La4NiAg2Ga (R-3m)

This crystal was derived from La4AuAg2Ga (R-3m) by replacing Au by Ni.

Method
VASP relaxed the cell in r2SCAN, with PBE PAW potentials (Ni, Ga_d, Ag, La), a 500 eV cutoff, Gaussian smearing of 0.1 eV. A copy was also relaxed with PBEsol (Quantum ESPRESSO) and the machine-learned potential SevenNet-l3i5.

Computing times, on virtual CPUs of a shared Intel Xeon server
Method | k-points | One run
r2SCAN (VASP) | 9×9×9 | not given
PBEsol (Quantum ESPRESSO) | 9×9×9 | 5 min on 16 CPUs
SevenNet-l3i5 | n/a | under 1 s on 1 CPU
One run is the wall time to compute the 8-atom cell from scratch, at fixed geometry with those k-points, plus any analysis of its bands, orbitals and charges, which differs between methods.

A machine-learned potential finds that this structure, once disturbed, distorts and gains at least 5 meV per atom. The properties listed below are for a state with no moment on Ni. The density of states is a broadened average over interpolated bands, and can be 20% or more from the value at the Fermi level itself.

Structure
data_La4NiAg2Ga
_symmetry_space_group_name_H-M 'R-3m'
_symmetry_Int_Tables_number 166
_cell_length_a 5.306
_cell_length_b 5.306
_cell_length_c 25.593
_cell_angle_alpha 90
_cell_angle_beta 90
_cell_angle_gamma 120
loop_
_atom_site_label
_atom_site_fract_x
_atom_site_fract_y
_atom_site_fract_z
Ga1 0 0 0.5
Ag1 0 0 0.2413
La1 0 0 0.1166
La2 0 0 0.3697
Ni1 0 0 0

Properties
Property | r2SCAN | PBEsol | SevenNet-l3i5
Formation energy (eV/atom) | −0.345 | −0.296 | −0.329
Volume per atom (Å³) | 26.00 | 24.83 | 26.35
Bulk modulus (GPa) | n/a | n/a | 50
Density of states at E_F (states/eV per atom) | 0.71 | 0.85 | n/a

It has no band gap in r2SCAN.

Stability
At 0 K, SevenNet-l3i5 finds it unstable, with imaginary vibration at the zone centre (down to 28i cm⁻¹).